Relaxed structures: LaLuAl2O6

Hydrostatic pressure was applied to LaLuAl2O6. The atoms and the lattice relaxed at each pressure.

LaLuAl2O6 (P-3m1), unstable to distortion according to a learned potential, relaxed in HSE06 (VASP):
{"group": "P-3m1", "cell": {"a": 3.552, "c": 11.341}, "sites": [["Al", "2d", "1/3", "2/3", 0.2601], ["La", "1a", 0, 0, 0], ["Lu", "1b", 0, 0, 0.5], ["O", "2c", 0, 0, 0.2607], ["O", "2d", "1/3", "2/3", 0.1023], ["O", "2d", "1/3", "2/3", 0.4162]]}

LaLuAl2O6 (P-3m1), at 5 GPa, relaxed in HSE06 (VASP):
{"group": "P-3m1", "cell": {"a": 3.51, "c": 11.299}, "sites": [["Al", "2d", "1/3", "2/3", 0.2602], ["La", "1a", 0, 0, 0], ["Lu", "1b", 0, 0, 0.5], ["O", "2c", 0, 0, 0.2606], ["O", "2d", "1/3", "2/3", 0.1027], ["O", "2d", "1/3", "2/3", 0.4161]]}

LaLuAl2O6 (P-3m1), at 5 GPa, relaxed in PBEsol (GPAW):
{"group": "P-3m1", "cell": {"a": 3.495, "c": 11.361}, "sites": [["Al", "2d", "1/3", "2/3", 0.2607], ["La", "1a", 0, 0, 0], ["Lu", "1b", 0, 0, 0.5], ["O", "2c", 0, 0, 0.2612], ["O", "2d", "1/3", "2/3", 0.1025], ["O", "2d", "1/3", "2/3", 0.4175]]}

LaLuAl2O6 (P-3m1), at 5 GPa, relaxed in r2SCAN (VASP):
{"group": "P-3m1", "cell": {"a": 3.498, "c": 11.368}, "sites": [["Al", "2d", "1/3", "2/3", 0.2609], ["La", "1a", 0, 0, 0], ["Lu", "1b", 0, 0, 0.5], ["O", "2c", 0, 0, 0.2614], ["O", "2d", "1/3", "2/3", 0.104], ["O", "2d", "1/3", "2/3", 0.4163]]}

LaLuAl2O6 (P-3m1), at 10 GPa, relaxed in HSE06 (VASP):
{"group": "P-3m1", "cell": {"a": 3.474, "c": 11.259}, "sites": [["Al", "2d", "1/3", "2/3", 0.2603], ["La", "1a", 0, 0, 0], ["Lu", "1b", 0, 0, 0.5], ["O", "2c", 0, 0, 0.2606], ["O", "2d", "1/3", "2/3", 0.1031], ["O", "2d", "1/3", "2/3", 0.4161]]}

LaLuAl2O6 (P-3m1), at 10 GPa, relaxed in PBEsol (GPAW):
{"group": "P-3m1", "cell": {"a": 3.459, "c": 11.317}, "sites": [["Al", "2d", "1/3", "2/3", 0.2608], ["La", "1a", 0, 0, 0], ["Lu", "1b", 0, 0, 0.5], ["O", "2c", 0, 0, 0.2612], ["O", "2d", "1/3", "2/3", 0.1029], ["O", "2d", "1/3", "2/3", 0.4174]]}

LaLuAl2O6 (P-3m1), at 10 GPa, relaxed in r2SCAN (VASP):
{"group": "P-3m1", "cell": {"a": 3.461, "c": 11.33}, "sites": [["Al", "2d", "1/3", "2/3", 0.261], ["La", "1a", 0, 0, 0], ["Lu", "1b", 0, 0, 0.5], ["O", "2c", 0, 0, 0.2614], ["O", "2d", "1/3", "2/3", 0.1044], ["O", "2d", "1/3", "2/3", 0.4162]]}

LaLuAl2O6 (P-3m1), at 15 GPa, relaxed in HSE06 (VASP):
{"group": "P-3m1", "cell": {"a": 3.441, "c": 11.222}, "sites": [["Al", "2d", "1/3", "2/3", 0.2604], ["La", "1a", 0, 0, 0], ["Lu", "1b", 0, 0, 0.5], ["O", "2c", 0, 0, 0.2606], ["O", "2d", "1/3", "2/3", 0.1035], ["O", "2d", "1/3", "2/3", 0.416]]}

LaLuAl2O6 (P-3m1), at 15 GPa, relaxed in PBEsol (GPAW):
{"group": "P-3m1", "cell": {"a": 3.426, "c": 11.276}, "sites": [["Al", "2d", "1/3", "2/3", 0.2609], ["La", "1a", 0, 0, 0], ["Lu", "1b", 0, 0, 0.5], ["O", "2c", 0, 0, 0.2612], ["O", "2d", "1/3", "2/3", 0.1034], ["O", "2d", "1/3", "2/3", 0.4173]]}

LaLuAl2O6 (P-3m1), at 15 GPa, relaxed in r2SCAN (VASP):
{"group": "P-3m1", "cell": {"a": 3.429, "c": 11.294}, "sites": [["Al", "2d", "1/3", "2/3", 0.2611], ["La", "1a", 0, 0, 0], ["Lu", "1b", 0, 0, 0.5], ["O", "2c", 0, 0, 0.2613], ["O", "2d", "1/3", "2/3", 0.1048], ["O", "2d", "1/3", "2/3", 0.416]]}

LaLuAl2O6 (P-3m1), at 20 GPa, relaxed in HSE06 (VASP):
{"group": "P-3m1", "cell": {"a": 3.411, "c": 11.187}, "sites": [["Al", "2d", "1/3", "2/3", 0.2605], ["La", "1a", 0, 0, 0], ["Lu", "1b", 0, 0, 0.5], ["O", "2c", 0, 0, 0.2606], ["O", "2d", "1/3", "2/3", 0.1039], ["O", "2d", "1/3", "2/3", 0.4159]]}

LaLuAl2O6 (P-3m1), at 20 GPa, relaxed in PBEsol (GPAW):
{"group": "P-3m1", "cell": {"a": 3.397, "c": 11.239}, "sites": [["Al", "2d", "1/3", "2/3", 0.2611], ["La", "1a", 0, 0, 0], ["Lu", "1b", 0, 0, 0.5], ["O", "2c", 0, 0, 0.2612], ["O", "2d", "1/3", "2/3", 0.1039], ["O", "2d", "1/3", "2/3", 0.4172]]}

LaLuAl2O6 (P-3m1), at 20 GPa, relaxed in r2SCAN (VASP):
{"group": "P-3m1", "cell": {"a": 3.399, "c": 11.262}, "sites": [["Al", "2d", "1/3", "2/3", 0.2611], ["La", "1a", 0, 0, 0], ["Lu", "1b", 0, 0, 0.5], ["O", "2c", 0, 0, 0.2613], ["O", "2d", "1/3", "2/3", 0.1052], ["O", "2d", "1/3", "2/3", 0.4159]]}
